Tetragonal CaGa3Si from first principles

CaGa3Si was modelled from CaGa4 (C2/m) by replacing 25% of the Ga by Si in an ordered pattern.

How was it computed?
VASP relaxed the cell in PBE, with PBE PAW potentials (Si, Ca_sv, Ga_d), a 450 eV cutoff, Gaussian smearing of 0.1 eV. A copy was also relaxed with the machine-learned potential MACE-MPA-0.

Computing times, on virtual CPUs of a shared server
Method | k-points | One run
PBE (VASP) | 9×9×7 | 2.9 min on 2 CPUs
MACE-MPA-0 | n/a | under 1 s on 1 CPU
One run is the wall time to compute the 5-atom cell from scratch, at fixed geometry with those k-points, plus any analysis of its bands, orbitals and charges, which differs between methods.

The density of states is a broadened average over interpolated bands, and can be 20% or more from the value at the Fermi level itself.

What does the calculation predict?
Formation energy (eV/atom): PBE gives −0.276, MACE-MPA-0 gives −0.281
Volume per atom (Å³): PBE gives 20.41, MACE-MPA-0 gives 20.58
Density of states within 0.4 eV of E_F (states/eV per atom): PBE gives 0.29

It has no band gap in PBE, and the states at the Fermi level are mainly Ga p and Ga s.

What is known of its stability?
At 0 K, MACE-MPA-0 finds almost no stiffness against one strain.

Where are the atoms?
The crystal is tetragonal (I4mm). Its primitive cell in extended XYZ format, in Å:
5
Lattice="3.1914 -3.1914 -0.0126 3.1914 3.1914 -0.0126 -3.1717 0 5.0227" pbc="T T T"
Ca 3.211 0 4.986
Si 0.015 0 3.773
Ga 3.196 0 1.184
Ga 1.606 -1.596 2.525
Ga 1.606 1.596 2.525